Crystal record: RbLiCdS2 (I-4m2)

The starting structure is a calculated one, made by putting other elements into a structure from the Materials Project or the Crystallography Open Database and relaxing it with the learned potential PET-OMat.

Method
We optimised the atoms and lattice with plane-wave r2SCAN in VASP, keeping the symmetry. We then ran the hybrid HSE06 (VASP) on the result.

Computing times, on virtual CPUs of a shared Intel Xeon server
Method | k-points | One run
r2SCAN (VASP) | 6×6×6 | not given
rSCAN (GPAW) | 6×6×6 | 4.7 min on 2 CPUs
M11-L (VASP) | 6×6×6 | not given
DD-PBE0 (VASP) | 3×3×3 | not given
HSE06 (VASP) | 3×3×3 | not given
One run is the wall time to compute the 5-atom cell from scratch, at fixed geometry with those k-points, plus any analysis of its bands, orbitals and charges, which differs between methods. One run of DD-PBE0 (VASP) leaves out the run for its permittivity.

The formation energy's elemental references include the S8 molecule. A mobility here is the drift mobility that phonons alone allow, with no impurities, defects or alloy disorder; a Hall mobility can be 0.6 to 2 times that. It is from the Boltzmann equation at the r2SCAN geometry, with bands fitted to a separate HSE06 run and spin–orbit coupling added. The phonons and couplings are PBEsol's, as the program for them takes no meta-GGA. The phonons are adjusted to match the speeds of sound and zone-centre vibrations of r2SCAN (VASP), and PBEsol's permittivity is lowered by a rule tuned to measured ones. In tests with r2SCAN the mobility was 0.7 to 1.2 times the highest measured one for the purest crystals (Si, Ge, GaAs and InP). Across 33 crystals this ratio was typically 1.3, as it was with PBEsol, and between 0.8 and 5 in four cases out of five. A change of under about 10% can be numerical.

Structure
The crystal is tetragonal (I-4m2). Its primitive cell in fractional coordinates:
a, b, c = 4.197, 4.197, 7.538 Å; α, β, γ = 106.16°, 73.84°, 90°
Li 0.25 0.25 0.5
S 0.354 0.646 0.2919
S 0.646 0.354 0.7081
Rb 0 0 0
Cd 0.75 0.75 0.5

Stability
At 0 K, r2SCAN finds no imaginary vibration at the zone centre.

Properties
Property | r2SCAN | HSE06
Band gap (eV) | 2.53 | 3.05
Formation energy (eV/atom) | −1.247 | n/a
Volume per atom (Å³) | 24.41 | n/a
Electron mobility at 300 K (mean over directions), in cm²/(V s) | 82 | n/a

In r2SCAN the gap is direct; the valence edge is mainly S p; the conduction edge is mainly Cd s and S s. LDA in the program GPAW disagrees on the volume per atom, giving 22.22 Å³.